Relaxed structures: Ga4Al2N5P

One point defect at a time was put into Ga4Al2N5P: N vacancy (site 3 of 5); Al vacancy (next to 1 N). The perfect cell has 36 atoms. Its lattice was held, and the atoms relaxed.

A neutral N vacancy (site 3 of 5) in Ga4Al2N5P (P3m1), 36-atom cell, relaxed in r2SCAN:
{"group": "P31m", "cell": {"a": 5.646, "c": 16.17}, "sites": [["Al", "1a", 0, 0, 0.1518], ["Al", "1a", 0, 0, 0.557], ["Al", "2b", "1/3", "2/3", 0.153], ["Al", "2b", "1/3", "2/3", 0.5253], ["Ga", "1a", 0, 0, 0.8372], ["Ga", "2b", "1/3", "2/3", 0.8353], ["Ga", "3c", 0, 0.3302, 0.6756], ["Ga", "3c", 0, 0.3307, 0.3101], ["Ga", "3c", 0, 0.3342, 0.9963], ["N", "1a", 0, 0, 0.269], ["N", "1a", 0, 0, 0.959], ["N", "2b", "1/3", "2/3", 0.2713], ["N", "2b", "1/3", "2/3", 0.6404], ["N", "2b", "1/3", "2/3", 0.9576], ["N", "3c", 0, 0.3313, 0.7981], ["N", "3c", 0, 0.3341, 0.1186], ["P", "3c", 0, 0.3074, 0.4574]]}

A neutral N vacancy (site 3 of 5) in Ga4Al2N5P (P3m1), 36-atom cell, relaxed in LDA:
{"group": "P31m", "cell": {"a": 5.582, "c": 16.082}, "sites": [["Al", "1a", 0, 0, 0.1513], ["Al", "1a", 0, 0, 0.561], ["Al", "2b", "1/3", "2/3", 0.1525], ["Al", "2b", "1/3", "2/3", 0.5258], ["Ga", "1a", 0, 0, 0.8374], ["Ga", "2b", "1/3", "2/3", 0.8354], ["Ga", "3c", 0, 0.3295, 0.6761], ["Ga", "3c", 0, 0.3309, 0.3096], ["Ga", "3c", 0, 0.3342, 0.996], ["N", "1a", 0, 0, 0.2688], ["N", "1a", 0, 0, 0.9589], ["N", "2b", "1/3", "2/3", 0.2711], ["N", "2b", "1/3", "2/3", 0.6409], ["N", "2b", "1/3", "2/3", 0.9574], ["N", "3c", 0, 0.3313, 0.7983], ["N", "3c", 0, 0.3342, 0.118], ["P", "3c", 0, 0.3017, 0.4566]]}

A neutral Al vacancy (next to 1 N) in Ga4Al2N5P (P3m1), 36-atom cell, relaxed in r2SCAN:
35
Lattice="0 -5.6459 0 4.8895 2.8229 0 0 0 16.1698" pbc="T T T"
N 1.631 -0.941 1.949
N 4.886 -0.95 1.949
N 3.258 1.878 1.941
Al 0.001 -1.887 2.454
Al 3.257 -1.893 2.474
Al 1.634 0.942 2.474
N 0.017 -1.897 4.346
N 3.26 -1.905 4.4
N 1.646 0.945 4.4
Ga 0.001 -3.768 4.986
Ga 1.629 -0.947 4.986
Ga 3.299 1.855 5.019
P 1.318 -0.923 7.367
P 4.714 -0.687 7.367
P 3.811 1.559 7.404
Al 1.631 -4.576 8.5
Al 3.144 -1.955 8.5
N 1.596 -4.67 10.346
N 3.209 -1.877 10.346
N 4.846 0.961 10.498
Ga 1.545 -0.944 10.979
Ga 4.846 -0.873 10.979
Ga 3.267 1.873 11.013
N 3.214 -3.743 12.984
N 4.86 -0.952 12.965
N 1.621 -0.917 12.965
Ga 4.867 0.949 13.527
Ga 1.6 -4.696 13.57
Ga 3.232 -1.868 13.57
N 1.614 -4.702 15.546
N 3.245 -1.877 15.546
N 4.878 0.943 15.527
Ga 3.249 -3.762 16.126
Ga 1.616 -0.938 16.133
Ga 4.876 -0.938 16.133

A neutral Al vacancy (next to 1 N) in Ga4Al2N5P (P3m1), 36-atom cell, relaxed in LDA:
35
Lattice="0 -5.5821 0 4.8342 2.791 0 0 0 16.0816" pbc="T T T"
N 1.615 -0.932 1.932
N 4.833 -0.94 1.932
N 3.224 1.855 1.922
Al 0.003 -1.867 2.441
Al 3.222 -1.874 2.46
Al 1.618 0.93 2.46
N 0.021 -1.878 4.326
N 3.228 -1.888 4.377
N 1.633 0.932 4.377
Ga 0.006 -3.73 4.96
Ga 1.618 -0.938 4.96
Ga 3.265 1.832 5.004
P 1.302 -0.896 7.318
P 4.646 -0.687 7.318
P 3.799 1.523 7.368
Al 1.612 -4.495 8.463
Al 3.084 -1.947 8.463
N 1.574 -4.616 10.302
N 3.169 -1.854 10.302
N 4.787 0.953 10.42
Ga 1.524 -0.93 10.921
Ga 4.786 -0.862 10.921
Ga 3.226 1.854 10.957
N 3.179 -3.701 12.912
N 1.598 -0.907 12.891
N 4.803 -0.937 12.891
Ga 1.579 -4.641 13.496
Ga 3.194 -1.845 13.496
Ga 4.81 0.939 13.46
N 4.823 0.932 15.44
N 1.596 -4.649 15.456
N 3.208 -1.856 15.456
Ga 3.212 -3.72 16.038
Ga 1.598 -0.927 16.045
Ga 4.821 -0.928 16.045
